Relaxed structures: SnGe4SeTe4

In SnGe4SeTe4, every Ge atom was replaced by Zn, Cd or Pb. Each began in the structure of SnGe4SeTe4, and the atoms and the lattice relaxed within its symmetry.

SnGe4SeTe4 (Cm), relaxed in PBEsol (VASP):
{"group": "Cm", "cell": {"a": 7.379, "b": 4.172, "c": 17.202, "beta": 97.51}, "sites": [["Ge", "2a", 0.0016, 0, 0.9918], ["Ge", "2a", 0.1063, 0.5, 0.7918], ["Ge", "2a", 0.2077, 0, 0.618], ["Ge", "2a", 0.3961, 0, 0.1909], ["Se", "2a", 0.3661, 0.5, 0.701], ["Sn", "2a", 0.2928, 0.5, 0.4044], ["Te", "2a", 0.0668, 0, 0.2873], ["Te", "2a", 0.1686, 0.5, 0.0889], ["Te", "2a", 0.2698, 0, 0.8894], ["Te", "2a", 0.4773, 0, 0.5155]]}

SnGe4SeTe4 (Cm), relaxed in revTPSS (VASP):
{"group": "Cm", "cell": {"a": 7.478, "b": 4.196, "c": 17.28, "beta": 97.28}, "sites": [["Ge", "2a", 0.0046, 0, 0.9922], ["Ge", "2a", 0.109, 0.5, 0.7921], ["Ge", "2a", 0.2094, 0, 0.6184], ["Ge", "2a", 0.3986, 0, 0.1911], ["Se", "2a", 0.3642, 0.5, 0.7006], ["Sn", "2a", 0.2924, 0.5, 0.4046], ["Te", "2a", 0.0645, 0, 0.2872], ["Te", "2a", 0.1672, 0.5, 0.0887], ["Te", "2a", 0.2685, 0, 0.8891], ["Te", "2a", 0.4746, 0, 0.5149]]}

SnGe4SeTe4 (Cm), relaxed in LDA (SIESTA):
{"group": "Cm", "cell": {"a": 7.357, "b": 4.168, "c": 17.184, "beta": 97.58}, "sites": [["Ge", "2a", 0.0009, 0, 0.992], ["Ge", "2a", 0.1041, 0.5, 0.7923], ["Ge", "2a", 0.2062, 0, 0.617], ["Ge", "2a", 0.3958, 0, 0.191], ["Se", "2a", 0.3671, 0.5, 0.7011], ["Sn", "2a", 0.2932, 0.5, 0.404], ["Te", "2a", 0.068, 0, 0.2876], ["Te", "2a", 0.1695, 0.5, 0.0892], ["Te", "2a", 0.2703, 0, 0.8897], ["Te", "2a", 0.478, 0, 0.515]]}

SnCd4SeTe4 (R3m), unstable to distortion according to a learned potential, relaxed in PBEsol (VASP):
{"group": "R3m", "cell": {"a": 4.226, "c": 51.92}, "sites": [["Cd", "3a", 0, 0, 0.0173], ["Cd", "3a", 0, 0, 0.4164], ["Cd", "3a", 0, 0, 0.6176], ["Cd", "3a", 0, 0, 0.8085], ["Se", "3a", 0, 0, 0.1145], ["Sn", "3a", 0, 0, 0.2132], ["Te", "3a", 0, 0, 0.3159], ["Te", "3a", 0, 0, 0.5107], ["Te", "3a", 0, 0, 0.717], ["Te", "3a", 0, 0, 0.9158]]}

SnCd4SeTe4 (started in R3m), unstable to distortion according to a learned potential, relaxed in LDA (SIESTA):
{"group": "Cm", "cell": {"a": 7.243, "b": 4.181, "c": 17.162, "beta": 98.08}, "sites": [["Cd", "2a", 0.0833, 0.5, 0.7923], ["Cd", "2a", 0.1917, 0, 0.6169], ["Cd", "2a", 0.3823, 0, 0.189], ["Cd", "2a", 0.4825, 0.5, 0.9896], ["Se", "2a", 0.386, 0.5, 0.6998], ["Sn", "2a", 0.2869, 0.5, 0.4029], ["Te", "2a", "1/12", 0, 0.2917], ["Te", "2a", 0.1836, 0.5, 0.0929], ["Te", "2a", 0.2828, 0, 0.8904], ["Te", "2a", 0.4905, 0, 0.5135]]}

SnPb4SeTe4 (R3m), relaxed in PBEsol (VASP):
{"group": "R3m", "cell": {"a": 4.485, "c": 54.931}, "sites": [["Pb", "3a", 0, 0, 0.026], ["Pb", "3a", 0, 0, 0.2297], ["Pb", "3a", 0, 0, 0.4284], ["Pb", "3a", 0, 0, 0.6235], ["Se", "3a", 0, 0, 0.9266], ["Sn", "3a", 0, 0, 0.829], ["Te", "3a", 0, 0, 0.1297], ["Te", "3a", 0, 0, 0.3248], ["Te", "3a", 0, 0, 0.5281], ["Te", "3a", 0, 0, 0.7272]]}

SnPb4SeTe4 (R3m), relaxed in revTPSS (VASP):
{"group": "R3m", "cell": {"a": 4.517, "c": 55.299}, "sites": [["Pb", "3a", 0, 0, 0.016], ["Pb", "3a", 0, 0, 0.4186], ["Pb", "3a", 0, 0, 0.6136], ["Pb", "3a", 0, 0, 0.8122], ["Se", "3a", 0, 0, 0.1155], ["Sn", "3a", 0, 0, 0.2129], ["Te", "3a", 0, 0, 0.3148], ["Te", "3a", 0, 0, 0.5139], ["Te", "3a", 0, 0, 0.7173], ["Te", "3a", 0, 0, 0.9122]]}

SnPb4SeTe4 (started in R3m), relaxed in LDA (SIESTA):
{"group": "Cm", "cell": {"a": 7.727, "b": 4.461, "c": 18.411, "beta": 98.05}, "sites": [["Pb", "2a", 0.0818, 0.5, 0.7871], ["Pb", "2a", 0.1878, 0, 0.6052], ["Pb", "2a", 0.3862, 0, 0.2008], ["Pb", "2a", 0.484, 0.5, 0.9941], ["Se", "2a", 0.3846, 0.5, 0.6959], ["Sn", "2a", 0.2869, 0.5, 0.4028], ["Te", "2a", 0.0875, 0, 0.3046], ["Te", "2a", 0.1851, 0.5, 0.0974], ["Te", "2a", 0.2829, 0, 0.8907], ["Te", "2a", 0.4862, 0, 0.5005]]}

SnCd4SeTe4 (Cm), held on the lattice of SnGe4SeTe4, relaxed in PBEsol (VASP):
{"group": "Cm", "cell": {"a": 7.379, "b": 4.171, "c": 17.206, "beta": 97.48}, "sites": [["Cd", "2a", 0.0826, 0.5, 0.7926], ["Cd", "2a", 0.1928, 0, 0.6165], ["Cd", "2a", 0.3815, 0, 0.1892], ["Cd", "2a", 0.4817, 0.5, 0.9899], ["Se", "2a", 0.3878, 0.5, 0.6986], ["Sn", "2a", 0.2875, 0.5, 0.4026], ["Te", "2a", 0.0847, 0, 0.2944], ["Te", "2a", 0.1822, 0.5, 0.0941], ["Te", "2a", 0.2818, 0, 0.8908], ["Te", "2a", 0.4903, 0, 0.5103]]}

SnCd4SeTe4 (Cm), held on the lattice of SnGe4SeTe4, relaxed in LDA (SIESTA):
{"group": "Cm", "cell": {"a": 7.359, "b": 4.168, "c": 17.192, "beta": 97.56}, "sites": [["Cd", "2a", 0.0826, 0.5, 0.7926], ["Cd", "2a", 0.1925, 0, 0.617], ["Cd", "2a", 0.3817, 0, 0.1889], ["Cd", "2a", 0.4818, 0.5, 0.9896], ["Se", "2a", 0.3881, 0.5, 0.6997], ["Sn", "2a", 0.2874, 0.5, 0.4029], ["Te", "2a", 0.0834, 0, 0.2916], ["Te", "2a", 0.1822, 0.5, 0.0928], ["Te", "2a", 0.282, 0, 0.8904], ["Te", "2a", 0.4913, 0, 0.5135]]}
